Hexagonal Mn5Ni from first principles

Mn5Ni was built from Ti5Ni (P63/mmc) by replacing Ti by Ta, then replacing Ta by Mn.

How was it computed?
The geometry is from PBEsol (VASP, 500 eV cutoff) under symmetry constraints. Single-point runs followed with all-electron LDA (FLEUR). Values from the machine-learned potential MACE-MPA-0 follow a separate relaxation.

Computing times, on virtual CPUs of a shared Intel Xeon server
Method | k-points | One run
PBEsol (VASP) | 7×7×4 | not given
LDA (FLEUR) | 7×7×4 | 11 min on 8 CPUs
r2SCAN (VASP) | 7×7×4 | not given
OFR2 (VASP) | 7×7×4 | not given
MACE-MPA-0 | n/a | under 1 s on 1 CPU
One run is the wall time to compute the 12-atom cell from scratch, at fixed geometry with those k-points, plus any analysis of its bands, orbitals and charges, which differs between methods.

The formation energy's elemental references include antiferromagnetic fcc Mn. Optical values are for the mean permittivity over polarisations, from direct transitions, broadened by 0.1 eV or more, and lack excitons, local fields and phonons. They have a k-mesh of their own (10×10×6), which can leave them a few per cent off. Free electrons have Gaussian fillings of 0.2 eV here, and an assumed damping of 0.1 eV. In tests on known metals, the reflectance of orange or red light was typically 5 points off, but up to 30 in coloured ones such as copper and gold. The spins were started parallel, and another order may lie lower.

Where are the atoms?
The crystal is hexagonal (P63/mmc). Its primitive cell in fractional coordinates:
a, b, c = 4.501, 4.501, 7.619 Å; α, β, γ = 90°, 90°, 120°
Mn 0.3333 0.6667 0.0727
Mn 0.6667 0.3333 0.9273
Mn 0.6667 0.3333 0.5727
Mn 0.3333 0.6667 0.4273
Mn 0.8263 0.6527 0.25
Mn 0.1737 0.3473 0.75
Mn 0.1737 0.8263 0.75
Mn 0.8263 0.1737 0.25
Mn 0.3473 0.1737 0.25
Mn 0.6527 0.8263 0.75
Ni 0 0 0
Ni 0 0 0.5

What is known of its stability?
At 0 K, MACE-MPA-0 finds no imaginary vibration in a supercell of 48 atoms. In PBEsol it is unstable against its elements.

What does the calculation predict?
Property | Method and value
Formation energy (eV/atom) | PBEsol gives 0.101, MACE-MPA-0 gives 0.034
Spin moment per atom (μB) | PBEsol gives 0.71, LDA gives 0.54
Volume per atom (Å³) | PBEsol gives 11.14, MACE-MPA-0 gives 11.96
Reflectance at 589 nm (%) | PBEsol gives 63.9
Refractive index at 589 nm | PBEsol gives 3.63

It has no band gap in PBEsol, and the states at the Fermi level are mainly Mn d. In GPAW, PBEsol gives a reflectance at 589 nm of 58.6% and a refractive index at 589 nm of 3.33.